Relaxed structures: GeSi5N8

Biaxial strain was applied to GeSi5N8 in the (010) plane. Positive strain is tensile. Indices refer to the conventional cell of the ordered crystal (Pm). On the hexagonal axes of the simpler crystal in which Si and Ge aren't told apart, (010) is of the type {0001}. The atoms and the rest of the lattice relaxed, so that the only stress is the imposed one.

GeSi5N8 (Pm), +0.8% biaxial strain in the (010) plane, relaxed in LDA (VASP):
{"group": "Pm", "cell": {"a": 7.701, "b": 2.915, "c": 7.724, "beta": 119.79}, "sites": [["Ge", "1b", 0.7687, 0.5, 0.1736], ["N", "1a", 0.3288, 0, 0.2992], ["N", "1a", 0.3336, 0, 0.6679], ["N", "1a", 0.6967, 0, 0.0172], ["N", "1a", 0.9705, 0, 0.6718], ["N", "1b", 0.0404, 0.5, 0.3402], ["N", "1b", 0.3012, 0.5, 0.971], ["N", "1b", 0.6631, 0.5, 0.3392], ["N", "1b", 0.6657, 0.5, 0.6947], ["Si", "1a", 0.1797, 0, 0.4108], ["Si", "1a", 0.2321, 0, 0.8259], ["Si", "1a", 0.59, 0, 0.7616], ["Si", "1b", 0.4043, 0.5, 0.2315], ["Si", "1b", 0.8254, 0.5, 0.5952]]}

GeSi5N8 (Pm), +1.6% biaxial strain in the (010) plane, relaxed in LDA (VASP):
{"group": "Pm", "cell": {"a": 7.762, "b": 2.906, "c": 7.785, "beta": 119.79}, "sites": [["Ge", "1b", 0.7694, 0.5, 0.1748], ["N", "1a", 0.3292, 0, 0.2994], ["N", "1a", 0.3336, 0, 0.6678], ["N", "1a", 0.6962, 0, 0.0174], ["N", "1a", 0.9703, 0, 0.6714], ["N", "1b", 0.0407, 0.5, 0.34], ["N", "1b", 0.301, 0.5, 0.9708], ["N", "1b", 0.663, 0.5, 0.3393], ["N", "1b", 0.6657, 0.5, 0.695], ["Si", "1a", 0.1809, 0, 0.4111], ["Si", "1a", 0.2314, 0, 0.8248], ["Si", "1a", 0.5897, 0, 0.7625], ["Si", "1b", 0.4047, 0.5, 0.2309], ["Si", "1b", 0.8243, 0.5, 0.5949]]}

GeSi5N8 (Pm), +2.4% biaxial strain in the (010) plane, relaxed in LDA (VASP):
{"group": "Pm", "cell": {"a": 7.823, "b": 2.898, "c": 7.847, "beta": 119.79}, "sites": [["Ge", "1b", 0.7701, 0.5, 0.1759], ["N", "1a", 0.3295, 0, 0.2995], ["N", "1a", 0.3337, 0, 0.6677], ["N", "1a", 0.6958, 0, 0.0177], ["N", "1a", 0.97, 0, 0.671], ["N", "1b", 0.041, 0.5, 0.3398], ["N", "1b", 0.3009, 0.5, 0.9705], ["N", "1b", 0.663, 0.5, 0.3393], ["N", "1b", 0.6657, 0.5, 0.6952], ["Si", "1a", 0.1819, 0, 0.4113], ["Si", "1a", 0.2308, 0, 0.8238], ["Si", "1a", 0.5895, 0, 0.7634], ["Si", "1b", 0.405, 0.5, 0.2303], ["Si", "1b", 0.8232, 0.5, 0.5946]]}

GeSi5N8 (Pm), +2.4% biaxial strain in the (010) plane, other dimensions held, relaxed in LDA (VASP):
{"group": "Pm", "cell": {"a": 7.823, "b": 2.924, "c": 7.847, "beta": 119.79}, "sites": [["Ge", "1b", 0.7706, 0.5, 0.1758], ["N", "1a", 0.3297, 0, 0.2987], ["N", "1a", 0.3337, 0, 0.6677], ["N", "1a", 0.6967, 0, 0.0186], ["N", "1a", 0.969, 0, 0.6709], ["N", "1b", 0.042, 0.5, 0.3399], ["N", "1b", 0.3, 0.5, 0.9696], ["N", "1b", 0.663, 0.5, 0.3393], ["N", "1b", 0.6656, 0.5, 0.6961], ["Si", "1a", 0.182, 0, 0.411], ["Si", "1a", 0.2302, 0, 0.8237], ["Si", "1a", 0.5898, 0, 0.7639], ["Si", "1b", 0.4047, 0.5, 0.2298], ["Si", "1b", 0.823, 0.5, 0.5949]]}
